Relaxed structures from a DFT study of interstitial W in Al2O3 (R-3c)

They can include metastable forms and reference structures, such as a clean host or a free molecule. Learned potentials proposed many of the starting structures, and made any amorphous part.

A periodic cell (Al32O48W, charge +4), relaxed in r2SCAN:
81
Lattice="-4.7595 -8.2436 0 -9.5189 0 0 -4.7595 -2.7479 -8.6638" pbc="T T T"
Al -14.281 -8.251 -8.429
Al -11.885 -4.091 -8.431
Al -7.166 -4.097 -8.429
Al -9.527 -8.226 -8.212
O -13.359 -9.596 -7.574
O -15.914 -8.324 -7.552
O -13.508 -6.748 -7.638
O -8.822 -6.722 -7.551
O -11.004 -5.47 -7.557
O -6.247 -5.517 -7.634
O -13.574 -4.175 -7.636
O -8.794 -4.222 -7.575
O -11.182 -2.618 -7.576
O -6.415 -2.643 -7.557
O -8.575 -9.589 -7.55
O -11.181 -8.367 -7.549
Al -11.871 -6.886 -6.774
Al -7.192 -6.865 -6.779
Al -9.525 -2.731 -6.764
Al -4.755 -2.686 -6.777
Al -14.278 -5.484 -6.661
Al -16.657 -9.612 -6.259
Al -11.919 -9.602 -6.26
Al -9.521 -5.467 -6.262
O -15.038 -9.755 -5.408
O -10.256 -9.711 -5.421
O -12.633 -8.08 -5.403
O -7.873 -8.117 -5.419
O -15.142 -6.901 -5.395
O -10.45 -6.849 -5.418
O -7.846 -5.612 -5.409
O -12.63 -5.515 -5.393
O -10.207 -3.994 -5.41
O -5.566 -4.011 -5.388
O -12.859 -2.746 -5.406
O -8.094 -2.688 -5.408
Al -14.258 -8.386 -4.582
Al -9.528 -8.227 -4.58
Al -11.781 -3.998 -4.581
Al -7.303 -4.05 -4.581
W -4.777 -5.472 -4.308
Al -7.278 -6.959 -4.079
Al -11.753 -6.909 -4.075
Al -9.527 -2.73 -4.076
Al -4.795 -2.565 -4.079
O -6.19 -8.206 -3.254
O -13.477 -6.94 -3.254
O -6.459 -5.436 -3.274
O -11.208 -5.345 -3.253
O -3.889 -4.04 -3.265
O -6.416 -2.878 -3.25
O -10.959 -8.269 -3.246
O -8.849 -6.962 -3.248
O -8.607 -4.106 -3.238
O -11.178 -2.836 -3.237
O -8.796 -1.241 -3.237
O -4.012 -1.199 -3.248
Al -9.532 -5.489 -2.395
Al -7.131 -1.361 -2.397
Al -2.392 -1.343 -2.395
Al -4.746 -5.49 -1.972
Al -14.294 -8.28 -1.877
Al -9.526 -8.227 -1.892
Al -11.852 -4.085 -1.878
Al -7.179 -4.077 -1.88
O -12.634 -8.317 -1.096
O -7.868 -8.34 -1.082
O -10.256 -6.737 -1.081
O -8.046 -5.492 -1.099
O -10.226 -4.235 -1.104
O -7.87 -2.593 -1.105
O -3.134 -2.633 -1.097
O -10.474 -1.372 -1.104
O -5.69 -1.364 -1.082
O -5.474 -6.788 -1.018
O -12.787 -5.439 -1.014
O -5.535 -4.218 -1.02
Al -9.523 -2.732 -0.423
Al -11.879 -6.863 -0.223
Al -7.165 -6.87 -0.225
Al -4.769 -2.708 -0.227

A periodic cell (Al32O48W, charge +4, atomic moments summing to 1.9 μB), relaxed in r2SCAN:
81
Lattice="-4.7595 -8.2436 0 -9.5189 0 0 -4.7595 -2.7479 -8.6638" pbc="T T T"
Al -9.514 -8.269 -8.442
Al -11.923 -4.112 -8.443
Al -7.117 -4.107 -8.442
Al -14.279 -8.246 -8.19
O -8.74 -6.76 -7.673
O -11.011 -5.54 -7.674
O -8.811 -4.178 -7.676
O -8.597 -9.609 -7.575
O -11.144 -8.347 -7.559
O -6.236 -5.482 -7.56
O -13.541 -4.241 -7.573
O -11.177 -2.657 -7.563
O -6.417 -2.64 -7.574
O -13.328 -9.612 -7.531
O -15.938 -8.38 -7.535
O -13.57 -6.74 -7.532
Al -11.929 -6.886 -6.781
Al -7.114 -6.891 -6.775
Al -9.52 -2.714 -6.774
Al -4.758 -2.748 -6.769
Al -9.523 -5.482 -6.725
Al -16.673 -9.611 -6.258
Al -11.894 -9.634 -6.256
Al -14.265 -5.49 -6.258
O -10.329 -6.896 -5.463
O -7.897 -5.532 -5.469
O -10.325 -4.051 -5.47
O -10.276 -9.778 -5.41
O -15.007 -9.734 -5.417
O -12.609 -8.127 -5.412
O -7.872 -8.093 -5.386
O -15.211 -6.86 -5.409
O -12.575 -5.633 -5.386
O -5.433 -4.018 -5.415
O -8.096 -2.781 -5.388
O -12.85 -2.699 -5.417
Al -9.504 -8.401 -4.588
Al -14.279 -8.241 -4.581
Al -12.031 -4.051 -4.609
Al -7.007 -4.038 -4.604
W -9.519 -5.497 -4.335
Al -12.029 -6.957 -4.06
Al -7.006 -6.944 -4.054
Al -4.759 -2.754 -4.082
Al -9.533 -2.593 -4.075
O -10.941 -8.213 -3.275
O -6.463 -5.362 -3.277
O -3.826 -4.135 -3.254
O -11.166 -2.902 -3.277
O -6.428 -2.868 -3.251
O -8.761 -1.217 -3.253
O -6.188 -8.296 -3.246
O -13.604 -6.977 -3.248
O -8.712 -6.944 -3.194
O -11.139 -5.462 -3.193
O -8.709 -4.099 -3.2
O -4.031 -1.261 -3.246
Al -4.773 -5.504 -2.406
Al -7.143 -1.361 -2.407
Al -2.364 -1.384 -2.405
Al -9.517 -8.281 -1.889
Al -14.28 -8.246 -1.894
Al -9.516 -5.513 -1.935
Al -11.924 -4.104 -1.888
Al -7.108 -4.108 -1.881
O -12.62 -8.355 -1.089
O -7.86 -8.338 -1.1
O -5.496 -6.754 -1.09
O -12.802 -5.513 -1.103
O -5.467 -4.255 -1.131
O -7.893 -2.648 -1.104
O -3.099 -2.614 -1.128
O -10.441 -1.386 -1.088
O -5.709 -1.383 -1.132
O -10.227 -6.818 -0.986
O -8.026 -5.455 -0.988
O -10.298 -4.234 -0.99
Al -4.758 -2.749 -0.473
Al -11.921 -6.887 -0.22
Al -7.114 -6.883 -0.22
Al -9.523 -2.726 -0.221

A periodic cell (Al32O48W, charge +2, atomic moments summing to 1.9 μB), relaxed in r2SCAN:
81
Lattice="-4.7595 -8.2436 0 -9.5189 0 0 -4.7595 -2.7479 -8.6638" pbc="T T T"
Al -9.535 -8.264 -8.431
Al -11.924 -4.111 -8.429
Al -7.133 -4.116 -8.431
Al -14.29 -8.243 -8.251
O -13.354 -9.617 -7.559
O -8.612 -9.615 -7.577
O -15.947 -8.368 -7.556
O -11.178 -8.356 -7.575
O -8.769 -6.761 -7.632
O -13.568 -6.746 -7.556
O -11.008 -5.525 -7.629
O -6.229 -5.492 -7.575
O -13.555 -4.234 -7.576
O -8.815 -4.2 -7.632
O -11.186 -2.64 -7.573
O -6.424 -2.641 -7.579
Al -4.771 -2.749 -6.751
Al -11.934 -6.89 -6.743
Al -7.121 -6.883 -6.745
Al -9.535 -2.716 -6.745
Al -9.527 -5.493 -6.625
Al -16.68 -9.615 -6.255
Al -11.908 -9.627 -6.257
Al -14.282 -5.489 -6.254
O -10.277 -9.767 -5.414
O -15.023 -9.703 -5.416
O -12.662 -8.151 -5.416
O -7.879 -8.116 -5.418
O -10.491 -7.007 -5.419
O -15.186 -6.881 -5.416
O -12.624 -5.62 -5.416
O -7.743 -5.572 -5.427
O -5.462 -4.009 -5.412
O -10.358 -3.912 -5.423
O -8.088 -2.752 -5.421
O -12.854 -2.716 -5.413
Al -9.511 -8.361 -4.574
Al -14.291 -8.244 -4.568
Al -12.019 -4.082 -4.575
Al -7.064 -4.045 -4.575
W -9.531 -5.492 -4.344
Al -11.997 -6.948 -4.082
Al -7.041 -6.909 -4.084
Al -4.77 -2.75 -4.089
Al -9.552 -2.635 -4.085
O -6.209 -8.277 -3.245
O -10.974 -8.242 -3.238
O -8.709 -7.074 -3.235
O -13.599 -6.985 -3.245
O -11.304 -5.427 -3.225
O -6.436 -5.374 -3.239
O -3.871 -4.115 -3.242
O -8.573 -3.992 -3.241
O -11.184 -2.878 -3.238
O -6.399 -2.844 -3.242
O -4.039 -1.289 -3.241
O -8.786 -1.229 -3.245
Al -4.779 -5.505 -2.403
Al -7.155 -1.368 -2.402
Al -2.381 -1.379 -2.402
Al -9.541 -5.508 -2.034
Al -9.528 -8.279 -1.913
Al -14.29 -8.245 -1.907
Al -11.939 -4.112 -1.912
Al -7.131 -4.107 -1.915
O -12.638 -8.355 -1.078
O -7.877 -8.356 -1.085
O -5.507 -6.761 -1.08
O -12.833 -5.502 -1.083
O -5.495 -4.25 -1.101
O -7.885 -2.639 -1.084
O -3.115 -2.627 -1.101
O -10.45 -1.38 -1.08
O -5.709 -1.377 -1.099
O -10.25 -6.799 -1.024
O -8.056 -5.471 -1.029
O -10.294 -4.233 -1.025
Al -4.773 -2.752 -0.413
Al -11.93 -6.878 -0.226
Al -7.139 -6.884 -0.228
Al -9.527 -2.731 -0.227

A periodic cell (Al32O48W), relaxed in r2SCAN:
81
Lattice="-4.7595 -8.2436 0 -9.5189 0 0 -4.7595 -2.7479 -8.6638" pbc="T T T"
Al -9.528 -8.26 -8.432
Al -11.909 -4.106 -8.433
Al -7.122 -4.125 -8.43
Al -14.278 -8.247 -8.288
O -13.352 -9.627 -7.57
O -8.605 -9.617 -7.582
O -15.936 -8.358 -7.571
O -11.18 -8.372 -7.597
O -13.55 -6.752 -7.573
O -8.764 -6.763 -7.628
O -11 -5.519 -7.635
O -6.201 -5.499 -7.593
O -13.545 -4.228 -7.579
O -8.8 -4.212 -7.626
O -11.178 -2.62 -7.598
O -6.41 -2.646 -7.578
Al -11.922 -6.898 -6.732
Al -7.112 -6.878 -6.726
Al -9.532 -2.726 -6.727
Al -4.759 -2.749 -6.735
Al -9.534 -5.502 -6.573
Al -16.662 -9.625 -6.249
Al -11.894 -9.625 -6.247
Al -14.282 -5.492 -6.247
O -10.536 -7.061 -5.48
O -7.64 -5.61 -5.452
O -10.381 -3.838 -5.474
O -10.252 -9.753 -5.417
O -15.011 -9.685 -5.421
O -12.667 -8.167 -5.422
O -7.857 -8.139 -5.434
O -15.146 -6.899 -5.42
O -12.634 -5.62 -5.433
O -5.468 -4.004 -5.416
O -12.842 -2.733 -5.418
O -8.069 -2.746 -5.428
Al -14.273 -8.251 -4.563
Al -9.495 -8.287 -4.578
Al -11.959 -4.116 -4.575
Al -7.109 -4.085 -4.572
W -9.516 -5.497 -4.327
Al -11.927 -6.909 -4.089
Al -7.076 -6.879 -4.088
Al -9.54 -2.709 -4.086
Al -4.763 -2.745 -4.1
O -6.194 -8.263 -3.246
O -10.968 -8.249 -3.236
O -8.656 -7.165 -3.198
O -13.569 -6.991 -3.246
O -11.397 -5.386 -3.206
O -6.403 -5.375 -3.228
O -3.89 -4.097 -3.242
O -8.496 -3.93 -3.185
O -11.18 -2.857 -3.232
O -6.368 -2.827 -3.241
O -4.025 -1.313 -3.242
O -8.784 -1.241 -3.247
Al -4.756 -5.503 -2.416
Al -7.143 -1.371 -2.417
Al -2.374 -1.37 -2.415
Al -9.513 -5.488 -2.088
Al -9.505 -8.269 -1.938
Al -14.278 -8.246 -1.929
Al -11.929 -4.116 -1.936
Al -7.117 -4.098 -1.93
O -7.86 -8.374 -1.066
O -12.628 -8.349 -1.085
O -5.493 -6.767 -1.084
O -12.837 -5.495 -1.069
O -5.489 -4.243 -1.09
O -7.858 -2.623 -1.066
O -3.101 -2.637 -1.092
O -10.433 -1.378 -1.082
O -5.685 -1.367 -1.093
O -10.238 -6.783 -1.038
O -8.041 -5.476 -1.029
O -10.276 -4.229 -1.034
Al -4.759 -2.747 -0.372
Al -11.916 -6.87 -0.233
Al -7.129 -6.888 -0.231
Al -9.51 -2.734 -0.23

A periodic cell (Al32O48W, charge -2), relaxed in r2SCAN:
81
Lattice="-4.7595 -8.2436 0 -9.5189 0 0 -4.7595 -2.7479 -8.6638" pbc="T T T"
Al -11.906 -4.068 -8.454
Al -7.119 -4.119 -8.465
Al -14.236 -8.252 -8.283
Al -9.592 -8.233 -8.328
O -8.758 -6.68 -7.661
O -11.018 -5.481 -7.66
O -8.787 -4.18 -7.665
O -8.621 -9.606 -7.564
O -11.222 -8.358 -7.609
O -15.942 -8.341 -7.621
O -13.541 -6.746 -7.592
O -6.222 -5.481 -7.592
O -13.57 -4.201 -7.649
O -11.192 -2.615 -7.583
O -6.397 -2.645 -7.602
O -13.29 -9.596 -7.53
Al -7.14 -6.872 -6.753
Al -9.501 -2.688 -6.782
Al -4.751 -2.747 -6.753
Al -11.917 -6.85 -6.628
Al -9.562 -5.463 -6.593
Al -16.651 -9.636 -6.298
Al -14.314 -5.481 -6.304
Al -11.87 -9.592 -6.249
O -10.289 -7.061 -5.727
O -12.716 -5.544 -5.576
O -10.271 -3.794 -5.554
O -14.978 -9.632 -5.455
O -7.835 -8.141 -5.456
O -7.747 -5.592 -5.45
O -8.029 -2.717 -5.465
O -10.224 -9.764 -5.432
O -12.592 -8.13 -5.424
O -15.171 -6.874 -5.445
O -5.47 -4.004 -5.439
O -12.807 -2.768 -5.425
Al -11.858 -4.23 -4.654
Al -9.518 -8.275 -4.611
Al -14.19 -8.186 -4.587
Al -7.096 -4.051 -4.599
W -9.685 -5.484 -4.314
Al -7.07 -6.892 -4.115
Al -4.693 -2.785 -4.11
Al -9.556 -2.672 -4.125
Al -11.763 -6.701 -3.673
O -6.178 -8.244 -3.266
O -8.685 -7.148 -3.267
O -6.424 -5.384 -3.26
O -8.495 -3.941 -3.336
O -11.161 -2.787 -3.256
O -6.34 -2.846 -3.283
O -3.996 -1.327 -3.259
O -8.766 -1.221 -3.274
O -10.929 -8.328 -3.239
O -13.578 -6.945 -3.238
O -3.818 -4.177 -3.24
Al -7.129 -1.405 -2.441
Al -2.346 -1.374 -2.434
Al -4.82 -5.474 -2.337
O -11.54 -6.031 -2.054
Al -9.752 -5.647 -2.04
Al -11.906 -4.181 -1.955
Al -7.226 -4.131 -1.979
Al -9.465 -8.328 -1.941
Al -14.279 -8.23 -1.945
O -7.814 -8.39 -1.107
O -12.627 -8.336 -1.101
O -5.545 -6.784 -1.092
O -8.09 -5.487 -1.079
O -5.637 -4.2 -1.115
O -7.89 -2.614 -1.131
O -3.093 -2.639 -1.127
O -10.417 -1.379 -1.1
O -5.685 -1.398 -1.11
O -10.271 -4.219 -0.984
O -3.6 -5.317 -0.895
O -9.983 -6.982 -0.802
Al -11.916 -6.756 -0.396
Al -4.764 -2.79 -0.409
Al -7.156 -6.876 -0.251
Al -9.5 -2.737 -0.253

A periodic cell (Al32O48W, charge +6), relaxed in r2SCAN:
81
Lattice="-4.7595 -8.2436 0 -9.5189 0 0 -4.7595 -2.7479 -8.6638" pbc="T T T"
Al -9.51 -8.279 -8.445
Al -11.934 -4.114 -8.444
Al -7.114 -4.097 -8.444
Al -14.277 -8.245 -8.139
O -8.718 -6.771 -7.688
O -11.026 -5.553 -7.687
O -8.816 -4.168 -7.686
O -8.592 -9.609 -7.571
O -13.544 -4.244 -7.571
O -6.421 -2.637 -7.572
O -13.312 -9.602 -7.525
O -15.935 -8.402 -7.525
O -11.13 -8.337 -7.546
O -13.587 -6.73 -7.525
O -6.252 -5.47 -7.545
O -11.173 -2.68 -7.546
Al -11.954 -6.889 -6.808
Al -7.097 -6.908 -6.809
Al -9.522 -5.5 -6.808
Al -9.506 -2.694 -6.809
Al -4.759 -2.749 -6.78
Al -16.677 -9.617 -6.261
Al -11.889 -9.637 -6.26
Al -14.267 -5.482 -6.259
O -7.993 -5.476 -5.453
O -15.009 -9.764 -5.42
O -10.285 -9.791 -5.408
O -12.598 -8.122 -5.42
O -7.877 -8.058 -5.369
O -15.227 -6.854 -5.418
O -10.261 -6.826 -5.45
O -12.555 -5.639 -5.369
O -10.302 -4.191 -5.45
O -5.414 -4.016 -5.409
O -8.122 -2.798 -5.371
O -12.853 -2.683 -5.409
Al -9.502 -8.442 -4.61
Al -14.276 -8.246 -4.593
Al -12.08 -4.038 -4.611
Al -6.972 -4.007 -4.61
W -9.514 -5.499 -4.327
Al -12.063 -6.987 -4.051
Al -6.957 -6.956 -4.052
Al -4.758 -2.75 -4.069
Al -9.534 -2.55 -4.052
O -6.184 -8.311 -3.255
O -10.915 -8.198 -3.293
O -13.624 -6.977 -3.255
O -6.482 -5.356 -3.294
O -11.159 -2.936 -3.295
O -8.75 -1.203 -3.254
O -8.735 -6.806 -3.212
O -11.043 -5.519 -3.21
O -8.775 -4.164 -3.213
O -3.81 -4.142 -3.244
O -6.437 -2.872 -3.243
O -4.029 -1.231 -3.244
Al -4.771 -5.513 -2.403
Al -7.148 -1.358 -2.403
Al -2.361 -1.378 -2.403
Al -9.531 -8.301 -1.854
Al -14.278 -8.246 -1.884
Al -9.522 -5.499 -1.858
Al -11.942 -4.086 -1.856
Al -7.084 -4.106 -1.853
O -12.617 -8.358 -1.091
O -7.864 -8.315 -1.116
O -5.494 -6.752 -1.093
O -12.785 -5.524 -1.118
O -5.451 -4.264 -1.138
O -7.908 -2.658 -1.118
O -3.102 -2.592 -1.139
O -10.446 -1.386 -1.093
O -5.726 -1.393 -1.138
O -10.223 -6.829 -0.976
O -8.016 -5.442 -0.979
O -10.32 -4.224 -0.977
Al -4.759 -2.75 -0.524
Al -11.925 -6.897 -0.218
Al -7.105 -6.879 -0.22
Al -9.529 -2.716 -0.219

A periodic cell (Al32O48W, charge -1, atomic moments summing to 0.9 μB), relaxed in r2SCAN:
81
Lattice="-4.7595 -8.2436 0 -9.5189 0 0 -4.7595 -2.7479 -8.6638" pbc="T T T"
Al -7.112 -4.116 -8.467
Al -11.899 -4.072 -8.444
Al -14.231 -8.248 -8.263
Al -9.588 -8.25 -8.341
O -8.744 -6.701 -7.674
O -8.776 -4.174 -7.668
O -8.618 -9.61 -7.566
O -15.937 -8.348 -7.624
O -11.208 -8.347 -7.591
O -13.53 -6.743 -7.582
O -10.988 -5.484 -7.648
O -6.213 -5.483 -7.597
O -13.561 -4.205 -7.64
O -11.186 -2.628 -7.571
O -6.399 -2.641 -7.602
O -13.289 -9.594 -7.523
Al -7.121 -6.88 -6.768
Al -9.504 -2.696 -6.783
Al -4.752 -2.747 -6.759
Al -11.902 -6.845 -6.641
Al -9.487 -5.472 -6.611
Al -16.654 -9.636 -6.311
Al -14.293 -5.479 -6.3
Al -11.876 -9.587 -6.246
O -10.269 -7.01 -5.676
O -7.835 -8.141 -5.455
O -7.765 -5.592 -5.481
O -12.687 -5.548 -5.547
O -10.279 -3.824 -5.531
O -8.039 -2.717 -5.459
O -10.234 -9.764 -5.432
O -14.979 -9.64 -5.449
O -12.578 -8.113 -5.407
O -15.172 -6.87 -5.447
O -5.469 -4.006 -5.438
O -12.818 -2.752 -5.42
Al -9.51 -8.31 -4.609
Al -14.194 -8.179 -4.589
Al -11.899 -4.174 -4.635
Al -7.099 -4.056 -4.61
W -9.698 -5.465 -4.313
Al -7.067 -6.907 -4.127
Al -4.715 -2.784 -4.109
Al -9.545 -2.63 -4.134
Al -11.803 -6.714 -3.702
O -6.187 -8.256 -3.269
O -8.717 -7.107 -3.288
O -6.445 -5.386 -3.273
O -8.533 -3.96 -3.344
O -6.365 -2.851 -3.283
O -11.155 -2.841 -3.255
O -3.998 -1.317 -3.264
O -8.766 -1.213 -3.271
O -10.926 -8.315 -3.242
O -13.594 -6.943 -3.236
O -3.819 -4.171 -3.239
Al -7.13 -1.393 -2.434
Al -2.343 -1.393 -2.438
Al -4.835 -5.476 -2.346
O -11.514 -5.996 -2.101
Al -9.728 -5.66 -2.01
Al -7.227 -4.124 -1.977
Al -9.469 -8.334 -1.931
Al -14.285 -8.23 -1.937
Al -11.936 -4.183 -1.902
O -7.815 -8.387 -1.117
O -12.622 -8.332 -1.105
O -5.55 -6.781 -1.092
O -8.089 -5.489 -1.076
O -5.631 -4.208 -1.125
O -7.89 -2.615 -1.129
O -3.102 -2.638 -1.127
O -10.421 -1.385 -1.106
O -5.689 -1.402 -1.114
O -10.267 -4.221 -0.99
O -3.591 -5.342 -0.909
O -9.997 -6.987 -0.799
Al -11.906 -6.757 -0.419
Al -4.776 -2.794 -0.414
Al -9.498 -2.736 -0.25
Al -7.156 -6.88 -0.246

A periodic cell (Al32O48W, charge +1, atomic moments summing to 0.9 μB), relaxed in r2SCAN:
81
Lattice="-4.7595 -8.2436 0 -9.5189 0 0 -4.7595 -2.7479 -8.6638" pbc="T T T"
Al -9.537 -8.256 -8.427
Al -11.922 -4.11 -8.429
Al -7.13 -4.119 -8.434
Al -14.293 -8.238 -8.265
O -13.357 -9.614 -7.567
O -8.616 -9.612 -7.575
O -15.952 -8.358 -7.561
O -11.181 -8.36 -7.58
O -13.56 -6.747 -7.563
O -8.78 -6.749 -7.624
O -11.008 -5.518 -7.623
O -6.22 -5.496 -7.587
O -13.556 -4.232 -7.578
O -8.811 -4.191 -7.636
O -11.192 -2.627 -7.583
O -6.421 -2.641 -7.581
Al -11.927 -6.891 -6.729
Al -7.127 -6.874 -6.732
Al -9.539 -2.705 -6.743
Al -4.77 -2.75 -6.744
Al -9.531 -5.458 -6.593
Al -11.905 -9.62 -6.254
Al -14.284 -5.493 -6.252
Al -16.682 -9.613 -6.247
O -7.705 -5.58 -5.453
O -10.363 -3.855 -5.46
O -10.271 -9.766 -5.413
O -15.025 -9.681 -5.42
O -12.672 -8.157 -5.416
O -7.886 -8.121 -5.418
O -10.519 -7.043 -5.423
O -15.18 -6.88 -5.416
O -12.63 -5.621 -5.423
O -5.469 -4.009 -5.417
O -12.851 -2.727 -5.415
O -8.081 -2.741 -5.433
Al -9.518 -8.342 -4.556
Al -14.295 -8.235 -4.564
Al -11.979 -4.106 -4.58
Al -7.089 -4.054 -4.58
W -9.53 -5.499 -4.332
Al -11.973 -6.941 -4.077
Al -7.082 -6.888 -4.078
Al -4.767 -2.759 -4.094
Al -9.544 -2.652 -4.103
O -10.981 -8.254 -3.225
O -6.211 -8.267 -3.243
O -8.699 -7.137 -3.198
O -13.593 -6.986 -3.241
O -11.355 -5.416 -3.203
O -6.432 -5.374 -3.234
O -3.881 -4.114 -3.242
O -8.543 -3.952 -3.236
O -11.176 -2.874 -3.24
O -6.391 -2.838 -3.243
O -4.037 -1.313 -3.238
O -8.791 -1.229 -3.245
Al -4.778 -5.502 -2.406
Al -7.157 -1.375 -2.405
Al -2.38 -1.382 -2.411
Al -9.534 -5.537 -2.065
Al -9.523 -8.29 -1.916
Al -14.291 -8.245 -1.914
Al -11.935 -4.121 -1.925
Al -7.136 -4.105 -1.929
O -12.641 -8.354 -1.077
O -7.871 -8.368 -1.075
O -5.506 -6.763 -1.079
O -12.842 -5.498 -1.071
O -5.502 -4.247 -1.095
O -7.881 -2.635 -1.079
O -3.11 -2.637 -1.097
O -10.446 -1.383 -1.083
O -5.706 -1.381 -1.091
O -10.252 -6.804 -1.021
O -8.056 -5.477 -1.036
O -10.283 -4.246 -1.034
Al -4.769 -2.756 -0.394
Al -11.932 -6.875 -0.224
Al -7.14 -6.885 -0.23
Al -9.525 -2.738 -0.231

A periodic cell (Al32O48W, charge +3, atomic moments summing to 0.9 μB), relaxed in r2SCAN:
81
Lattice="-4.7595 -8.2436 0 -9.5189 0 0 -4.7595 -2.7479 -8.6638" pbc="T T T"
Al -9.531 -8.265 -8.431
Al -11.929 -4.114 -8.432
Al -7.129 -4.112 -8.431
Al -14.29 -8.245 -8.234
O -13.348 -9.613 -7.552
O -8.611 -9.615 -7.576
O -15.946 -8.38 -7.554
O -11.169 -8.347 -7.564
O -8.76 -6.761 -7.637
O -13.574 -6.744 -7.555
O -11.008 -5.526 -7.633
O -6.238 -5.492 -7.568
O -13.557 -4.237 -7.577
O -8.815 -4.189 -7.641
O -11.186 -2.652 -7.565
O -6.427 -2.636 -7.576
Al -11.943 -6.883 -6.76
Al -7.116 -6.896 -6.759
Al -9.531 -2.713 -6.759
Al -4.773 -2.749 -6.757
Al -9.517 -5.484 -6.655
Al -16.684 -9.619 -6.258
Al -11.907 -9.629 -6.257
Al -14.282 -5.487 -6.259
O -10.281 -9.763 -5.41
O -15.022 -9.72 -5.418
O -12.64 -8.138 -5.413
O -7.879 -8.114 -5.413
O -15.19 -6.881 -5.421
O -10.437 -6.94 -5.404
O -12.618 -5.625 -5.41
O -7.788 -5.575 -5.416
O -10.368 -3.975 -5.408
O -5.459 -4.011 -5.413
O -8.1 -2.761 -5.415
O -12.862 -2.709 -5.41
Al -9.505 -8.379 -4.571
Al -14.284 -8.247 -4.575
Al -12.054 -4.071 -4.57
Al -7.051 -4.039 -4.589
W -9.527 -5.504 -4.337
Al -12.008 -6.956 -4.071
Al -7.01 -6.921 -4.089
Al -4.778 -2.747 -4.083
Al -9.557 -2.613 -4.087
O -8.626 -4.056 -3.258
O -6.201 -8.283 -3.249
O -10.962 -8.235 -3.243
O -13.601 -6.984 -3.246
O -8.697 -7.014 -3.247
O -11.268 -5.42 -3.241
O -6.443 -5.369 -3.247
O -3.871 -4.114 -3.236
O -11.182 -2.881 -3.244
O -6.423 -2.857 -3.246
O -4.04 -1.274 -3.24
O -8.781 -1.231 -3.247
Al -4.78 -5.508 -2.399
Al -7.155 -1.366 -2.401
Al -2.378 -1.374 -2.4
Al -9.547 -5.515 -2.003
Al -9.531 -8.281 -1.899
Al -14.29 -8.245 -1.901
Al -11.946 -4.098 -1.898
Al -7.121 -4.112 -1.897
O -12.636 -8.359 -1.081
O -7.876 -8.344 -1.093
O -5.505 -6.758 -1.08
O -12.824 -5.504 -1.091
O -5.488 -4.251 -1.103
O -7.894 -2.648 -1.095
O -3.115 -2.615 -1.104
O -10.452 -1.38 -1.081
O -5.714 -1.381 -1.106
O -10.249 -6.808 -1.014
O -8.055 -5.468 -1.025
O -10.303 -4.234 -1.022
Al -4.771 -2.75 -0.428
Al -11.934 -6.883 -0.225
Al -7.134 -6.881 -0.226
Al -9.532 -2.73 -0.227

A periodic cell (Al32O48W, charge +3, atomic moments summing to 2.8 μB), relaxed in r2SCAN:
81
Lattice="-4.7595 -8.2436 0 -9.5189 0 0 -4.7595 -2.7479 -8.6638" pbc="T T T"
Al -9.532 -8.268 -8.44
Al -11.93 -4.111 -8.44
Al -7.131 -4.112 -8.441
Al -14.29 -8.244 -8.197
O -8.755 -6.762 -7.673
O -11.016 -5.538 -7.673
O -8.822 -4.19 -7.672
O -8.612 -9.61 -7.571
O -11.166 -8.358 -7.567
O -6.236 -5.483 -7.567
O -13.552 -4.236 -7.572
O -11.191 -2.649 -7.567
O -6.429 -2.643 -7.572
O -13.349 -9.62 -7.53
O -15.952 -8.373 -7.53
O -13.571 -6.741 -7.53
Al -11.927 -6.889 -6.758
Al -7.128 -6.877 -6.758
Al -9.538 -2.726 -6.758
Al -4.772 -2.75 -6.76
Al -9.531 -5.495 -6.697
Al -16.683 -9.609 -6.25
Al -11.913 -9.635 -6.251
Al -14.277 -5.49 -6.251
O -10.403 -6.935 -5.49
O -7.849 -5.534 -5.49
O -10.341 -4.026 -5.492
O -10.286 -9.774 -5.413
O -15.022 -9.734 -5.408
O -12.637 -8.136 -5.407
O -7.889 -8.095 -5.388
O -15.213 -6.868 -5.408
O -12.602 -5.623 -5.389
O -5.452 -4.014 -5.413
O -8.104 -2.775 -5.389
O -12.856 -2.706 -5.414
Al -9.53 -8.374 -4.596
Al -14.291 -8.245 -4.573
Al -12.023 -4.062 -4.596
Al -7.043 -4.057 -4.595
W -9.531 -5.497 -4.335
Al -12.019 -6.938 -4.064
Al -7.039 -6.932 -4.063
Al -4.771 -2.75 -4.085
Al -9.533 -2.621 -4.063
O -10.958 -8.219 -3.269
O -6.46 -5.371 -3.269
O -3.849 -4.127 -3.251
O -11.173 -2.901 -3.27
O -6.425 -2.858 -3.251
O -4.04 -1.261 -3.251
O -6.206 -8.289 -3.245
O -13.61 -6.98 -3.245
O -8.721 -6.968 -3.167
O -11.212 -5.46 -3.168
O -8.659 -4.06 -3.168
O -8.776 -1.221 -3.245
Al -4.786 -5.504 -2.408
Al -7.149 -1.36 -2.408
Al -2.378 -1.386 -2.408
Al -9.53 -5.499 -1.956
Al -9.523 -8.268 -1.899
Al -14.291 -8.245 -1.898
Al -11.934 -4.118 -1.9
Al -7.135 -4.105 -1.899
O -12.633 -8.351 -1.085
O -7.87 -8.346 -1.091
O -5.51 -6.758 -1.086
O -12.827 -5.511 -1.091
O -5.491 -4.254 -1.128
O -7.896 -2.637 -1.091
O -3.11 -2.622 -1.128
O -10.45 -1.385 -1.086
O -5.713 -1.375 -1.128
O -10.241 -6.806 -0.985
O -8.044 -5.457 -0.984
O -10.308 -4.232 -0.985
Al -4.771 -2.75 -0.461
Al -11.932 -6.882 -0.217
Al -7.132 -6.884 -0.218
Al -9.53 -2.727 -0.217
